Relaxed structures: RbBrF2

Films of RbBrF2 with (11-20) faces were cut to different thicknesses. Each has the bulk's composition, and bare surfaces. Indices refer to the conventional cell of the ordered crystal (R-3m). The in-plane lattice was held at the bulk's, and all atoms relaxed.

RbBrF2 (R-3m), relaxed in r2SCAN+D3(BJ):
{"group": "R-3m", "cell": {"a": 4.587, "c": 17.436}, "sites": [["Br", "3b", 0, 0, 0.5], ["F", "6c", 0, 0, 0.3868], ["Rb", "3a", 0, 0, 0]]}

The (11-20) surface of RbBrF2 (R-3m), 4.6 Å film, relaxed in HSE06:
8
Lattice="6.6623 0.0363 0 -3.2124 7.2864 0 0 0 15.2828" pbc="T T F"
Br 3.331 0.018 6.37
F 4.993 1.047 6.392
F -1.543 6.276 6.392
Rb -1.606 3.643 6.974
Rb 0 0 8.309
F 0.064 2.633 8.891
Br 1.725 3.661 8.912
F 3.386 4.69 8.891

The (11-20) surface of RbBrF2 (R-3m), 4.6 Å film, relaxed in PBEsol:
8
Lattice="6.5341 0 0 -3.19 7.2357 0 0 0 15.2828" pbc="T T F"
Br 3.267 0 6.368
F 4.96 1.01 6.382
F -1.616 6.226 6.382
Rb -1.595 3.618 6.958
Rb 0 0 8.324
F -0.021 2.608 8.901
Br 1.672 3.618 8.914
F 3.365 4.627 8.901

The (11-20) surface of RbBrF2 (R-3m), 4.6 Å film, relaxed in r2SCAN:
8
Lattice="6.4328 -0.0769 0 -3.2257 7.3166 0 0 0 15.2828" pbc="T T F"
Br 3.216 -0.038 6.359
F 4.931 0.935 6.372
F -1.724 6.305 6.372
Rb -1.613 3.658 6.884
Rb 0 0 8.399
F -0.111 2.647 8.91
Br 1.604 3.62 8.923
F 3.318 4.593 8.91

The (11-20) surface of RbBrF2 (R-3m), 4.6 Å film, relaxed in r2SCAN+D3(BJ):
8
Lattice="6.3896 -0.0769 0 -3.2046 7.2687 0 0 0 15.2828" pbc="T T F"
Br 3.195 -0.038 6.36
F 4.925 0.905 6.372
F -1.74 6.287 6.372
Rb -1.602 3.634 6.846
Rb 0 0 8.437
F -0.138 2.652 8.911
Br 1.592 3.596 8.923
F 3.323 4.54 8.911

The (11-20) surface of RbBrF2 (R-3m), 6.8 Å film, relaxed in HSE06:
12
Lattice="6.6623 0.0363 0 -3.2124 7.2864 0 0 0 17.5655" pbc="T T F"
Br 3.331 0.018 6.579
F 5.038 0.974 6.6
Rb -1.606 3.643 6.579
F -1.588 6.349 6.6
Rb 0 0 8.783
F -0.08 2.912 8.783
Br 1.725 3.661 8.783
F 3.53 4.411 8.783
Br 3.331 0.018 10.986
F 5.038 0.974 10.965
Rb -1.606 3.643 10.986
F -1.588 6.349 10.965

The (11-20) surface of RbBrF2 (R-3m), 6.8 Å film, relaxed in PBEsol:
12
Lattice="6.5341 0 0 -3.19 7.2357 0 0 0 17.5655" pbc="T T F"
Br 3.267 0 6.591
F 5.001 0.942 6.605
Rb -1.595 3.618 6.586
F -1.657 6.294 6.605
Rb 0 0 8.783
F -0.149 2.862 8.783
Br 1.672 3.618 8.783
F 3.493 4.374 8.783
Br 3.267 0 10.975
F 5.001 0.942 10.961
Rb -1.595 3.618 10.979
F -1.657 6.294 10.961

The (11-20) surface of RbBrF2 (R-3m), 6.8 Å film, relaxed in r2SCAN:
12
Lattice="6.4328 -0.0769 0 -3.2257 7.3166 0 0 0 17.5655" pbc="T T F"
Rb -1.613 3.658 6.548
Br 3.216 -0.038 6.553
F 4.96 0.886 6.565
F -1.753 6.354 6.565
Rb 0 0 8.783
F -0.218 2.866 8.783
Br 1.604 3.62 8.783
F 3.425 4.374 8.783
Br 3.216 -0.038 11.013
F 4.96 0.886 11.001
Rb -1.613 3.658 11.018
F -1.753 6.354 11.001

The (11-20) surface of RbBrF2 (R-3m), 6.8 Å film, relaxed in r2SCAN+D3(BJ):
12
Lattice="6.3896 -0.0769 0 -3.2046 7.2687 0 0 0 17.5655" pbc="T T F"
Br 3.195 -0.038 6.547
Rb -1.602 3.634 6.537
F 4.947 0.868 6.556
F -1.762 6.324 6.556
Rb 0 0 8.783
F -0.232 2.852 8.783
Br 1.592 3.596 8.783
F 3.417 4.34 8.783
Br 3.195 -0.038 11.019
F 4.947 0.868 11.01
Rb -1.602 3.634 11.029
F -1.762 6.324 11.01

The (11-20) surface of RbBrF2 (R-3m), 9.1 Å film, relaxed in HSE06:
16
Lattice="6.6623 0.0363 0 -3.2124 7.2864 0 0 0 19.8483" pbc="T T F"
Br 3.331 0.018 6.507
F 5.033 0.981 6.528
F -1.584 6.342 6.528
Rb -1.606 3.643 6.681
Rb 0 0 8.63
F -0.07 2.879 8.853
Br 1.725 3.661 8.852
F 3.52 4.443 8.853
Br 3.331 0.018 10.996
F 5.126 0.8 10.995
F -1.676 6.523 10.995
Rb -1.606 3.643 11.219
Rb 0 0 13.167
F 0.023 2.699 13.321
Br 1.725 3.661 13.341
F 3.427 4.624 13.321

The (11-20) surface of RbBrF2 (R-3m), 9.1 Å film, relaxed in PBEsol:
16
Lattice="6.5341 0 0 -3.19 7.2357 0 0 0 19.8483" pbc="T T F"
Br 3.267 0 6.514
F 4.995 0.951 6.527
F -1.651 6.284 6.527
Rb -1.595 3.618 6.707
Rb 0 0 8.631
F -0.138 2.828 8.875
Br 1.672 3.618 8.874
F 3.482 4.407 8.875
Br 3.267 0 10.974
F 5.077 0.789 10.973
F -1.733 6.446 10.973
Rb -1.595 3.618 11.217
Rb 0 0 13.141
F -0.056 2.666 13.321
Br 1.672 3.618 13.335
F 3.4 4.569 13.321

The (11-20) surface of RbBrF2 (R-3m), 9.1 Å film, relaxed in r2SCAN:
16
Lattice="6.4328 -0.0769 0 -3.2257 7.3166 0 0 0 19.8483" pbc="T T F"
Br 3.216 -0.038 6.463
F 4.955 0.896 6.474
F -1.748 6.344 6.474
Rb -1.613 3.658 6.65
Rb 0 0 8.628
F -0.208 2.833 8.862
Br 1.604 3.62 8.862
F 3.415 4.406 8.862
Br 3.216 -0.038 10.986
F 5.028 0.748 10.986
F -1.821 6.492 10.986
Rb -1.613 3.658 11.22
Rb 0 0 13.198
F -0.135 2.686 13.374
Br 1.604 3.62 13.385
F 3.342 4.554 13.374

The (11-20) surface of RbBrF2 (R-3m), 9.1 Å film, relaxed in r2SCAN+D3(BJ):
16
Lattice="6.3896 -0.0769 0 -3.2046 7.2687 0 0 0 19.8483" pbc="T T F"
Br 3.195 -0.038 6.465
F 4.941 0.878 6.472
F -1.756 6.314 6.472
Rb -1.602 3.634 6.637
Rb 0 0 8.639
F -0.22 2.818 8.859
Br 1.592 3.596 8.861
F 3.405 4.374 8.859
Br 3.195 -0.038 10.988
F 5.008 0.74 10.99
F -1.823 6.452 10.99
Rb -1.602 3.634 11.209
Rb 0 0 13.211
F -0.154 2.68 13.376
Br 1.592 3.596 13.384
F 3.339 4.512 13.376
